Hf4Zr2CN5 (Cm)

The starting structure is that of HfN (Fm-3m), with 1/6 of the N replaced by C and 1/3 of the Hf replaced by Zr in one ordered arrangement.

VASP relaxed the cell in r2SCAN, with PBE PAW potentials (C, N, Zr_sv, Hf_pv), a 520 eV cutoff, Gaussian smearing of 0.1 eV. A copy was also relaxed with the machine-learned potential MACE-MPA-0.

Computing times, on virtual CPUs of a shared server
Method | k-points | One run
r2SCAN (VASP) | 9×6×9 | not given
r2SCAN (GPAW) | 9×6×9 | 70 min on 8 CPUs
rSCAN (VASP) | 9×6×9 | not given
MACE-MPA-0 | n/a | under 1 s on 1 CPU
One run is the wall time to compute the 12-atom cell from scratch, at fixed geometry with those k-points, plus any analysis of its bands, orbitals and charges, which differs between methods.

The formation energy's elemental references include diamond-cubic C. The density of states is a broadened average over interpolated bands, and can be 20% or more from the value at the Fermi level itself.

The crystal is monoclinic (Cm). Its primitive cell in fractional coordinates:
a, b, c = 3.223, 5.592, 8.517 Å; α, β, γ = 70.95°, 100.91°, 90°
C 0.9156 0.7491 0.8313
N 0.0839 0.2605 0.1677
N 0.5857 0.7359 0.1714
N 0.7495 0.2563 0.4989
N 0.2515 0.7417 0.503
N 0.4139 0.2564 0.8277
Zr 0.0006 0.9977 0.0012
Zr 0.6663 0.9978 0.3327
Hf 0.499 0.5032 0.998
Hf 0.1662 0.5019 0.3323
Hf 0.3341 0.9966 0.6682
Hf 0.8338 0.503 0.6676

At 0 K, MACE-MPA-0 finds no imaginary vibration in a supercell of 24 atoms.

Method | Formation energy (eV/atom) | Volume per atom (Å³) | Bulk modulus (GPa) | Density of states within 0.4 eV of E_F (states/eV per atom)
r2SCAN | −1.889 | 11.85 | n/a | 0.27
MACE-MPA-0 | −1.697 | 11.93 | 268 | n/a

It has no band gap in r2SCAN, and the states at the Fermi level are mainly Hf d and Zr d.